Relaxed structures from a DFT study of Ru on B's site in BN (F-43m)

They can include metastable forms, forms that only their symmetry keeps from distorting, and reference structures, such as a clean host or a free molecule. Many lattices were held, and may come from another functional.

A supercell with the defect (31 B, 32 N and 1 Ru atoms, charge +1), relaxed in r2SCAN:
64
Lattice="0 7.2267 0 -7.2267 0 0 0 0 7.2267" pbc="T T T"
B -3.613 0 0
Ru 0 0 0
B -5.369 1.857 0.013
B -3.613 3.613 0
B 0 3.613 0
B -1.857 5.369 0.013
N -2.711 0.901 0.902
N -4.492 2.735 0.908
N -0.902 2.71 0.902
N -6.325 4.516 0.902
N -2.735 4.492 0.908
N -4.516 6.325 0.902
N -6.166 1.06 1.061
N -1.06 6.166 1.061
B -3.605 1.814 1.814
B -5.413 3.622 1.814
B -1.814 3.605 1.814
B -3.622 5.412 1.814
B -5.369 0.013 1.858
B -7.214 1.857 1.858
B -0.013 5.369 1.858
B -1.857 7.213 1.858
N -4.492 0.908 2.735
N -0.902 0.901 2.711
N -6.318 2.735 2.735
N -2.71 2.71 2.71
N -4.517 4.516 2.71
N -0.908 4.492 2.735
N -6.325 6.325 2.711
N -2.735 6.318 2.735
B -3.613 0 3.614
B 0 0 3.614
B -5.413 1.814 3.622
B -1.814 1.814 3.605
B -3.613 3.613 3.614
B 0 3.613 3.614
B -5.413 5.412 3.605
B -1.814 5.412 3.622
N -6.325 0.901 4.516
N -2.735 0.908 4.492
N -4.517 2.71 4.517
N -0.908 2.735 4.492
N -6.318 4.492 4.492
N -2.71 4.516 4.517
N -4.492 6.318 4.492
N -0.902 6.325 4.516
B -1.857 0.013 5.369
B -3.622 1.814 5.413
B -0.013 1.857 5.369
B -5.413 3.605 5.413
B -1.814 3.622 5.413
B -7.214 5.369 5.369
B -3.605 5.412 5.413
B -5.369 7.213 5.369
N -1.06 1.06 6.167
N -6.166 6.166 6.167
N -4.516 0.901 6.325
N -6.325 2.71 6.325
N -2.735 2.735 6.319
N -4.492 4.492 6.319
N -0.902 4.516 6.325
N -2.711 6.325 6.325
B -1.857 1.857 7.214
B -5.369 5.369 7.214

A supercell with the defect (107 B, 108 N and 1 Ru atoms, charge +1), relaxed in r2SCAN:
216
Lattice="0 10.84 0 -10.84 0 0 0 0 10.84" pbc="T T T"
B -7.218 0 0
B -3.622 0 0
B -5.42 1.811 0
B -8.975 1.865 0.014
B -7.208 3.632 0.001
B -3.632 3.632 -0.001
B 0 3.622 0
B -9.029 5.42 0
B -5.42 5.42 0
B -1.811 5.42 0
B -7.208 7.208 -0.001
B -3.632 7.208 0.001
B 0 7.218 0
B -5.42 9.029 0
B -1.864 8.976 0.014
N -6.321 0.905 0.905
N -2.715 0.902 0.902
N -8.094 2.746 0.91
N -4.52 2.714 0.905
N -0.902 2.714 0.902
N -9.935 4.519 0.905
N -6.316 4.524 0.905
N -2.714 4.52 0.905
N -8.126 6.32 0.905
N -4.524 6.316 0.905
N -0.905 6.321 0.905
N -9.938 8.126 0.902
N -6.32 8.126 0.905
N -2.746 8.094 0.911
N -8.126 9.938 0.902
N -4.519 9.935 0.905
N -9.776 1.064 1.065
N -1.063 9.777 1.063
B -5.42 0 1.811
B -7.205 1.818 1.818
B -3.621 1.812 1.812
B -9.022 3.635 1.818
B -5.418 3.619 1.81
B -1.812 3.621 1.812
B -7.221 5.422 1.81
B -3.618 5.418 1.81
B 0 5.42 1.811
B -9.028 7.219 1.812
B -5.422 7.222 1.81
B -1.818 7.205 1.818
B -7.219 9.028 1.812
B -3.635 9.022 1.818
B -8.975 0.013 1.865
B -10.827 1.865 1.865
B -0.014 8.976 1.864
B -1.864 10.826 1.864
N -8.094 0.911 2.746
N -4.52 0.905 2.714
N -0.902 0.902 2.715
N -9.929 2.746 2.746
N -6.316 2.716 2.716
N -2.711 2.711 2.711
N -8.124 4.524 2.716
N -4.517 4.517 2.713
N -0.905 4.52 2.714
N -9.935 6.32 2.714
N -6.323 6.323 2.713
N -2.716 6.316 2.716
N -8.129 8.129 2.711
N -4.524 8.124 2.716
N -0.911 8.094 2.746
N -9.938 9.938 2.715
N -6.32 9.935 2.714
N -2.746 9.93 2.746
B -7.208 0.001 3.632
B -3.632 -0.001 3.632
B 0 0 3.622
B -9.022 1.818 3.635
B -5.418 1.811 3.618
B -1.812 1.812 3.621
B -7.222 3.618 3.618
B -3.616 3.616 3.616
B 0.001 3.632 3.632
B -9.029 5.423 3.618
B -5.42 5.42 3.616
B -1.81 5.418 3.618
B -7.224 7.224 3.616
B -3.618 7.222 3.618
B -0.001 7.208 3.632
B -9.028 9.028 3.621
B -5.422 9.03 3.618
B -1.818 9.022 3.635
N -9.935 0.905 4.519
N -6.316 0.905 4.524
N -2.714 0.905 4.52
N -8.124 2.716 4.524
N -4.517 2.713 4.517
N -0.905 2.714 4.52
N -9.935 4.524 4.524
N -6.322 4.518 4.518
N -2.713 4.517 4.517
N -8.128 6.323 4.517
N -4.518 6.322 4.518
N -0.905 6.316 4.524
N -9.935 8.126 4.52
N -6.323 8.127 4.517
N -2.716 8.124 4.524
N -8.126 9.935 4.52
N -4.524 9.935 4.524
N -0.905 9.935 4.519
B -9.029 0 5.42
B -5.42 0 5.42
B -1.811 0 5.42
B -7.221 1.811 5.422
B -3.618 1.811 5.418
B 0 1.811 5.42
B -9.029 3.619 5.422
B -5.42 3.616 5.42
B -1.81 3.619 5.418
B -7.224 5.42 5.42
B -3.616 5.42 5.42
B 0 5.42 5.42
B -9.029 7.222 5.418
B -5.42 7.224 5.42
B -1.81 7.222 5.422
B -7.221 9.03 5.418
B -3.618 9.03 5.422
B 0 9.029 5.42
N -8.126 0.905 6.32
N -4.524 0.905 6.316
N -0.905 0.905 6.321
N -9.935 2.714 6.32
N -6.323 2.712 6.323
N -2.716 2.716 6.316
N -8.128 4.517 6.323
N -4.518 4.518 6.322
N -0.905 4.524 6.316
N -9.935 6.316 6.316
N -6.322 6.322 6.322
N -2.713 6.323 6.323
N -8.124 8.124 6.316
N -4.517 8.127 6.323
N -0.905 8.126 6.32
N -9.935 9.935 6.321
N -6.316 9.935 6.316
N -2.714 9.935 6.32
B -7.208 -0.001 7.208
B -3.632 0.001 7.208
B 0 0 7.218
B -9.028 1.812 7.219
B -5.422 1.811 7.221
B -1.818 1.818 7.205
B -7.224 3.616 7.224
B -3.618 3.618 7.222
B -0.001 3.632 7.208
B -9.029 5.418 7.221
B -5.42 5.42 7.224
B -1.81 5.422 7.221
B -7.222 7.222 7.222
B -3.616 7.224 7.224
B 0.001 7.208 7.208
B -9.022 9.022 7.205
B -5.418 9.03 7.221
B -1.812 9.028 7.219
N -9.938 0.902 8.126
N -6.32 0.905 8.126
N -2.746 0.911 8.094
N -8.129 2.711 8.129
N -4.524 2.716 8.124
N -0.91 2.746 8.094
N -9.935 4.52 8.126
N -6.323 4.517 8.128
N -2.716 4.524 8.124
N -8.124 6.316 8.124
N -4.517 6.323 8.128
N -0.905 6.32 8.126
N -9.929 8.094 8.094
N -6.316 8.124 8.124
N -2.711 8.129 8.129
N -8.094 9.93 8.094
N -4.52 9.935 8.126
N -0.902 9.938 8.126
B -5.42 0 9.029
B -1.865 0.013 8.975
B -7.219 1.812 9.028
B -3.635 1.818 9.022
B -0.014 1.865 8.975
B -9.028 3.621 9.028
B -5.422 3.619 9.029
B -1.818 3.635 9.022
B -7.221 5.418 9.029
B -3.618 5.423 9.029
B 0 5.42 9.029
B -9.022 7.205 9.022
B -5.418 7.222 9.029
B -1.812 7.219 9.028
B -10.827 8.975 8.975
B -7.205 9.022 9.022
B -3.621 9.028 9.028
B -8.975 10.826 8.975
N -1.065 1.064 9.776
N -9.776 9.775 9.776
N -8.126 0.902 9.938
N -4.519 0.905 9.935
N -9.938 2.714 9.938
N -6.32 2.714 9.935
N -2.746 2.746 9.929
N -8.126 4.52 9.935
N -4.524 4.524 9.935
N -0.905 4.519 9.935
N -9.935 6.321 9.935
N -6.316 6.316 9.935
N -2.714 6.32 9.935
N -8.094 8.094 9.929
N -4.52 8.126 9.935
N -0.902 8.126 9.938
N -6.321 9.935 9.935
N -2.715 9.938 9.938
Ru -10.838 0.002 10.838
B -1.865 1.865 10.827
B -8.975 8.975 10.827

A supercell with the defect (31 B, 32 N and 1 Ru atoms, charge +1), relaxed in HSE06 with r2SCAN's correction to the forces for the k-mesh:
64
Lattice="0 7.1949 0 -7.1949 0 0 0 0 7.1949" pbc="T T T"
Ru 0 0 0
B -5.344 1.85 0.011
B -1.849 5.346 0.012
N -2.699 0.897 0.899
N -4.473 2.722 0.905
N -0.899 2.698 0.899
N -6.298 4.495 0.899
N -2.724 4.471 0.905
N -4.497 6.296 0.899
N -6.142 1.053 1.054
N -1.055 6.139 1.055
B -5.344 0.013 1.848
B -3.588 1.807 1.805
B -7.182 1.85 1.848
B -5.388 3.606 1.805
B -1.805 3.59 1.805
B -0.012 5.346 1.849
B -3.605 5.39 1.805
B -1.849 7.183 1.849
N -4.473 0.903 2.723
N -0.899 0.897 2.699
N -6.291 2.722 2.723
N -2.699 2.697 2.699
N -4.498 4.496 2.699
N -0.905 4.471 2.724
N -6.298 6.296 2.699
N -2.724 6.289 2.724
B -7.194 0.001 3.596
B -3.597 0.001 3.597
B -5.388 1.807 3.604
B -1.805 1.807 3.588
B -7.194 3.598 3.597
B -3.596 3.598 3.596
B -5.388 5.39 3.588
B -1.805 5.39 3.605
N -6.298 0.897 4.497
N -2.723 0.903 4.473
N -4.497 2.697 4.497
N -0.905 2.722 4.473
N -6.291 4.471 4.473
N -2.699 4.496 4.498
N -4.473 6.29 4.473
N -0.899 6.296 4.497
B -1.848 0.013 5.344
B -0.011 1.85 5.344
B -7.182 5.346 5.344
B -5.344 7.184 5.344
B -3.604 1.807 5.388
B -5.388 3.591 5.388
B -1.805 3.606 5.388
B -3.588 5.39 5.388
N -1.054 1.053 6.142
N -6.142 6.141 6.142
N -4.497 0.897 6.298
N -6.298 2.698 6.298
N -2.723 2.722 6.291
N -4.473 4.471 6.291
N -0.899 4.495 6.298
N -2.699 6.296 6.298
B -3.596 0.001 7.194
B -1.848 1.85 7.182
B -7.194 3.598 7.194
B -3.597 3.598 7.194
B -5.344 5.346 7.182

A supercell with the defect (31 B, 32 N and 1 Ru atoms, charge +1), relaxed in PBEsol with r2SCAN's correction to the forces for the k-mesh:
64
Lattice="0 7.2134 0 -7.2134 0 0 0 0 7.2134" pbc="T T T"
Ru 0 0 0
B -5.36 1.854 0.009
B -3.606 3.608 -0.001
B -1.852 5.361 0.009
N -2.707 0.899 0.901
N -4.485 2.728 0.908
N -0.901 2.705 0.901
N -6.314 4.507 0.901
N -2.731 4.483 0.908
N -4.508 6.312 0.901
N -6.156 1.057 1.059
N -1.06 6.154 1.06
B -3.598 1.812 1.809
B -5.402 3.615 1.809
B -1.81 3.6 1.81
B -3.613 5.404 1.809
B -5.36 0.011 1.851
B -7.202 1.854 1.851
B -0.009 5.361 1.852
B -1.852 7.204 1.852
N -4.485 0.906 2.731
N -0.901 0.899 2.707
N -6.307 2.729 2.731
N -2.706 2.704 2.706
N -4.509 4.507 2.706
N -0.908 4.483 2.731
N -6.314 6.312 2.707
N -2.731 6.305 2.731
B -7.212 0.001 3.606
B -3.606 0.001 3.606
B -5.402 1.812 3.613
B -1.809 1.812 3.598
B -3.606 3.608 3.606
B 0.001 3.608 3.606
B -5.402 5.404 3.598
B -1.81 5.404 3.613
N -6.314 0.899 4.508
N -2.731 0.906 4.485
N -4.509 2.704 4.509
N -0.908 2.728 4.485
N -6.307 4.483 4.485
N -2.706 4.507 4.509
N -4.485 6.305 4.485
N -0.901 6.312 4.508
B -1.851 0.011 5.36
B -3.613 1.812 5.402
B -0.009 1.854 5.36
B -5.402 3.6 5.402
B -1.809 3.615 5.402
B -7.202 5.362 5.36
B -3.598 5.404 5.402
B -5.36 7.204 5.36
N -1.059 1.057 6.156
N -6.156 6.155 6.156
N -4.508 0.899 6.314
N -6.314 2.705 6.314
N -2.731 2.729 6.307
N -4.485 4.483 6.307
N -0.901 4.507 6.314
N -2.707 6.312 6.314
B -3.606 0.001 7.212
B -1.851 1.854 7.202
B -7.212 3.608 7.212
B -5.36 5.362 7.202
